Relaxed structures: NiMoO4

In NiMoO4, one Mo atom in 4 (site 2 of 2) was replaced by Zr or Au. All runs used one cell of 24 atoms, in which the atoms and the lattice relaxed.

Zr substituting for Mo (site 2 of 2) in NiMoO4 (C2/m), 1 in 4, spin-polarized, relaxed in HSE06:
24
Lattice="4.8111 -4.2662 -0.0034 4.8111 4.2662 -0.0034 -3.1287 0 7.0632" pbc="T T T"
Ni 4.817 -2.765 0.002
Ni 4.817 2.765 0.002
O 6.126 -1.363 0.542
O 1.093 0 0.482
O 6.126 1.363 0.542
Mo 7.059 0 1.003
O 3.912 -2.961 1.81
O 3.912 2.961 1.81
Ni 0.679 0 2.43
O 6.799 0 2.859
O 1.995 -1.394 2.99
O 1.995 1.394 2.99
Mo 3.244 -2.424 3.542
Mo 3.244 2.424 3.542
O -0.437 0 4.036
O 4.482 -1.376 4.057
O 4.482 1.376 4.057
Ni 5.782 0 4.636
O 2.499 -2.951 5.208
O 2.499 2.951 5.208
Zr -0.468 0 6.098
O 0.565 -1.505 6.569
O 5.266 0 6.631
O 0.565 1.505 6.569

Zr substituting for Mo (site 2 of 2) in NiMoO4 (C2/m), 1 in 4, spin-polarized, relaxed in PBEsol:
24
Lattice="4.7443 -4.2567 -0.0184 4.7443 4.2567 -0.0184 -3.1075 0 7.0748" pbc="T T T"
Ni 4.786 -2.75 -0.009
Ni 4.786 2.75 -0.009
O 6.036 -1.388 0.504
O 6.036 1.388 0.504
O 1.099 0 0.551
Mo 6.97 0 0.978
O 3.875 -2.969 1.798
O 3.875 2.969 1.798
Ni 0.655 0 2.425
O 6.676 0 2.852
O 1.914 -1.365 2.958
O 1.914 1.365 2.958
Mo 3.175 -2.414 3.534
Mo 3.175 2.414 3.534
O -0.431 0 4.008
O 4.427 -1.354 4.077
O 4.427 1.354 4.077
Ni 5.678 0 4.62
O 2.425 -2.963 5.201
O 2.425 2.963 5.201
Zr -0.496 0 6.102
O 0.521 -1.505 6.562
O 5.212 0 6.594
O 0.521 1.505 6.562

Zr substituting for Mo (site 2 of 2) in NiMoO4 (C2/m), 1 in 4, spin-polarized, relaxed in r2SCAN:
24
Lattice="4.7909 -4.2808 -0.0057 4.7909 4.2808 -0.0057 -3.1191 0 7.0682" pbc="T T T"
Ni 4.811 -2.77 0.002
Ni 4.811 2.77 0.002
O 6.093 -1.384 0.528
O 1.098 0 0.515
O 6.093 1.384 0.528
Mo 7.024 0 0.996
O 3.91 -2.975 1.811
O 3.91 2.975 1.811
Ni 0.676 0 2.429
O 6.753 0 2.861
O 1.963 -1.381 2.976
O 1.963 1.381 2.976
Mo 3.227 -2.42 3.542
Mo 3.227 2.42 3.542
O -0.427 0 4.024
O 4.478 -1.366 4.077
O 4.478 1.366 4.077
Ni 5.756 0 4.64
O 2.474 -2.969 5.209
O 2.474 2.969 5.209
Zr -0.471 0 6.1
O 0.548 -1.517 6.569
O 5.254 0 6.621
O 0.548 1.517 6.569

Zr substituting for Mo (site 2 of 2) in NiMoO4 (C2/m), 1 in 4, spin-polarized, relaxed in r2SCAN+rVV10:
24
Lattice="4.7763 -4.2682 -0.0062 4.7763 4.2682 -0.0062 -3.1103 0 7.0486" pbc="T T T"
Ni 4.8 -2.765 0.003
Ni 4.8 2.765 0.003
O 6.071 -1.386 0.527
O 1.1 0 0.518
O 6.071 1.386 0.527
Mo 7.002 0 0.99
O 3.896 -2.964 1.8
O 3.896 2.964 1.8
Ni 0.673 0 2.422
O 6.732 0 2.857
O 1.95 -1.376 2.968
O 1.95 1.376 2.968
Mo 3.217 -2.412 3.532
Mo 3.217 2.412 3.532
O -0.427 0 4.011
O 4.469 -1.36 4.063
O 4.469 1.36 4.063
Ni 5.741 0 4.628
O 2.469 -2.959 5.2
O 2.469 2.959 5.2
Zr -0.471 0 6.083
O 0.547 -1.517 6.548
O 0.547 1.517 6.548
O 5.233 0 6.596

Au substituting for Mo (site 2 of 2) in NiMoO4 (C2/m), 1 in 4, spin-polarized, relaxed in HSE06:
24
Lattice="4.6542 -4.3741 0.0445 4.6542 4.3741 0.0445 -2.9528 0 7.0802" pbc="T T T"
O 5.901 -1.365 0.555
O 1.204 0 0.565
O 5.901 1.365 0.555
Mo 6.812 0 1.088
O 3.855 -3.084 1.848
O 3.855 3.084 1.848
Ni 0.588 0 2.389
O 6.491 0 2.884
O 1.928 -1.449 2.951
O 1.928 1.449 2.951
Mo 3.131 -2.495 3.634
Mo 3.131 2.495 3.634
O -0.402 0 3.887
O 4.324 -1.41 4.155
O 4.324 1.41 4.155
Ni 5.565 0 4.729
O 2.343 -3.009 5.177
O 2.343 3.009 5.177
O 0.489 -1.832 6.542
O 0.489 1.832 6.542
Au 0.305 0 6.845
O 5.235 0 6.76
Ni 1.787 -2.892 7.121
Ni 1.787 2.892 7.121

Au substituting for Mo (site 2 of 2) in NiMoO4 (C2/m), 1 in 4, spin-polarized, relaxed in PBEsol:
24
Lattice="4.5987 -4.3475 0.0047 4.5987 4.3475 0.0047 -2.9781 0 7.0768" pbc="T T T"
O 5.788 -1.38 0.497
O 5.788 1.38 0.497
O 1.179 0 0.581
Mo 6.717 0 1.026
O 3.802 -3.076 1.802
O 3.802 3.076 1.802
Ni 0.609 0 2.365
O 1.873 -1.426 2.901
O 6.397 0 2.855
O 1.873 1.426 2.901
Mo 3.08 -2.496 3.607
Mo 3.08 2.496 3.607
O -0.395 0 3.89
O 4.285 -1.39 4.142
O 4.285 1.39 4.142
Ni 5.48 0 4.663
O 2.272 -3.008 5.165
O 2.272 3.008 5.165
O 0.346 -1.855 6.507
O 0.346 1.855 6.507
Au 0.274 0 6.7
O 5.113 0 6.652
Ni 1.694 -2.853 7.07
Ni 1.694 2.853 7.07

Au substituting for Mo (site 2 of 2) in NiMoO4 (C2/m), 1 in 4, spin-polarized, relaxed in r2SCAN:
24
Lattice="4.6278 -4.3936 0.029 4.6278 4.3936 0.029 -2.9594 0 7.0548" pbc="T T T"
O 5.838 -1.38 0.526
O 5.838 1.38 0.526
O 1.202 0 0.572
Mo 6.758 0 1.05
O 3.846 -3.101 1.827
O 3.846 3.101 1.827
Ni 0.621 0 2.378
O 1.913 -1.445 2.917
O 6.455 0 2.871
O 1.913 1.445 2.917
Mo 3.126 -2.505 3.612
Mo 3.126 2.505 3.612
O -0.372 0 3.893
O 4.326 -1.404 4.141
O 4.326 1.404 4.141
Ni 5.541 0 4.689
O 2.321 -3.03 5.162
O 2.321 3.03 5.162
O 0.401 -1.843 6.488
O 0.401 1.843 6.488
O 5.163 0 6.685
Au 0.225 0 6.777
Ni 1.73 -2.877 7.074
Ni 1.73 2.877 7.074

Au substituting for Mo (site 2 of 2) in NiMoO4 (C2/m), 1 in 4, spin-polarized, relaxed in r2SCAN+rVV10:
24
Lattice="4.6032 -4.3831 0.0211 4.6032 4.3831 0.0211 -2.9556 0 7.0259" pbc="T T T"
O 5.791 -1.379 0.515
O 5.791 1.379 0.515
O 1.198 0 0.564
Mo 6.716 0 1.033
O 3.819 -3.094 1.809
O 3.819 3.094 1.809
Ni 0.621 0 2.366
O 1.892 -1.441 2.898
O 6.422 0 2.857
O 1.892 1.441 2.898
Mo 3.107 -2.501 3.591
Mo 3.107 2.501 3.591
O -0.362 0 3.889
O 4.307 -1.398 4.112
O 4.307 1.398 4.112
Ni 5.511 0 4.661
O 2.308 -3.021 5.145
O 2.308 3.021 5.145
O 0.368 -1.85 6.457
O 0.368 1.85 6.457
O 5.115 0 6.638
Au 0.232 0 6.712
Ni 1.707 -2.872 7.035
Ni 1.707 2.872 7.035
